Relaxed structures: SnMoSe4

In SnMoSe4, every Se atom was replaced by S or Te. Each began in the structure of SnMoSe4, and the atoms and the lattice relaxed within its symmetry.

SnMoSe4 (P-6m2), relaxed in rVV10:
{"group": "P-6m2", "cell": {"a": 3.595, "c": 12.821}, "sites": [["Mo", "1e", "2/3", "1/3", 0], ["Se", "2h", "1/3", "2/3", 0.1258], ["Se", "2i", "2/3", "1/3", 0.359], ["Sn", "1d", "1/3", "2/3", 0.5]]}

SnMoS4 (P-6m2), held on the lattice of SnMoSe4, relaxed in rVV10:
{"group": "P-6m2", "cell": {"a": 3.595, "c": 12.822}, "sites": [["Mo", "1e", "2/3", "1/3", 0], ["S", "2h", "1/3", "2/3", 0.1151], ["S", "2i", "2/3", "1/3", 0.3717], ["Sn", "1d", "1/3", "2/3", 0.5]]}
